Relaxed structures: In2AlGaB2P6

In In2AlGaB2P6, every P atom was replaced by N, As or Sb. Each began in the structure of In2AlGaB2P6, and the atoms and the lattice relaxed within its symmetry.

In2AlGaB2P6 (P1), relaxed in r2SCAN:
12
Lattice="-3.9091 -1.841 -4.8387 -6.2172 1.8412 0.0613 2.3079 3.6822 -4.9" pbc="T T T"
B -4.438 3.678 -8.031
P -6.407 3.683 -7.868
In -7.257 1.844 -6.392
In -1.032 3.68 -6.45
P -3.573 -0.003 -6.256
P -3.562 3.686 -6.255
Ga -3.972 1.843 -4.87
Al 2.246 3.681 -4.926
P -6.206 1.843 -4.078
P 0.014 3.681 -4.134
B -0.538 1.845 -3.196
P -2.506 1.84 -3.022

In2AlGaB2N6 (P1), relaxed in PBEsol:
12
Lattice="-3.0523 -1.6235 -3.9513 -5.2013 1.8846 0.2324 1.8536 3.0082 -3.9536" pbc="T T T"
N -5.254 3.364 -6.252
In -0.89 3.094 -5.175
In -5.97 1.725 -5.089
N -2.893 -0.054 -5.032
N -3.019 3.284 -4.916
Ga -3.226 1.587 -3.883
Al -3.368 4.84 -3.767
N 0.129 2.637 -3.401
N -4.991 1.292 -3.304
N -2.038 1.728 -2.381
B -0.553 1.931 -2.379
B -5.621 0.578 -2.259

In2AlGaB2As6 (P1), relaxed in PBEsol:
12
Lattice="-4.0567 -1.9111 -5.0196 -6.4484 1.9112 0.0608 2.3918 3.823 -5.0809" pbc="T T T"
B -4.605 3.818 -8.339
As -6.663 3.824 -8.15
In -1.067 3.82 -6.687
In -7.526 1.914 -6.632
As -3.694 -0.003 -6.486
As -3.68 3.827 -6.485
Ga -4.123 1.913 -5.055
Al 2.328 3.822 -5.108
As 0.007 3.821 -4.294
As -6.445 1.913 -4.239
B -0.559 1.917 -3.322
As -2.617 1.91 -3.124

In2AlGaB2Sb6 (P1), relaxed in PBEsol:
12
Lattice="-4.4019 -2.0705 -5.4264 -6.9828 2.071 0.054 2.5805 4.1415 -5.4805" pbc="T T T"
B -4.992 4.137 -9.026
Sb -7.246 4.143 -8.769
In -8.168 2.07 -7.172
In -1.176 4.142 -7.222
Sb -3.987 0.004 -7.002
Sb -3.972 4.139 -6.997
Ga -4.473 2.072 -5.458
Al 2.519 4.142 -5.5
Sb -0.014 4.142 -4.667
Sb -6.992 2.071 -4.618
B -0.606 2.075 -3.608
Sb -2.864 2.069 -3.355

In2AlGaB2As6 (P1), held on the lattice of In2AlGaB2P6, relaxed in r2SCAN:
12
Lattice="-3.9093 -1.8411 -4.8386 -6.2174 1.8414 0.0612 2.3079 3.6825 -4.8999" pbc="T T T"
B -4.422 3.679 -8.058
As -6.42 3.682 -7.868
In -7.271 1.846 -6.379
In -1.035 3.676 -6.433
As -3.574 -0.004 -6.245
As -3.552 3.689 -6.245
Ga -3.975 1.845 -4.866
Al 2.249 3.681 -4.918
As -6.202 1.844 -4.085
As 0.025 3.68 -4.136
B -0.529 1.845 -3.223
As -2.528 1.84 -3.02

In2AlGaB2As6 (P1), held on the lattice of In2AlGaB2P6, relaxed in PBEsol:
12
Lattice="-3.8905 -1.8272 -4.8217 -6.1905 1.8276 0.0634 2.2997 3.6548 -4.8852" pbc="T T T"
B -4.391 3.651 -8.038
As -6.378 3.652 -7.838
In -1.018 3.648 -6.404
In -7.246 1.831 -6.35
As -3.566 -0.003 -6.232
As -3.527 3.663 -6.235
Al 2.242 3.651 -4.898
Ga -3.963 1.836 -4.85
As -6.181 1.832 -4.063
As 0.026 3.65 -4.111
B -0.529 1.831 -3.221
As -2.516 1.827 -3.013
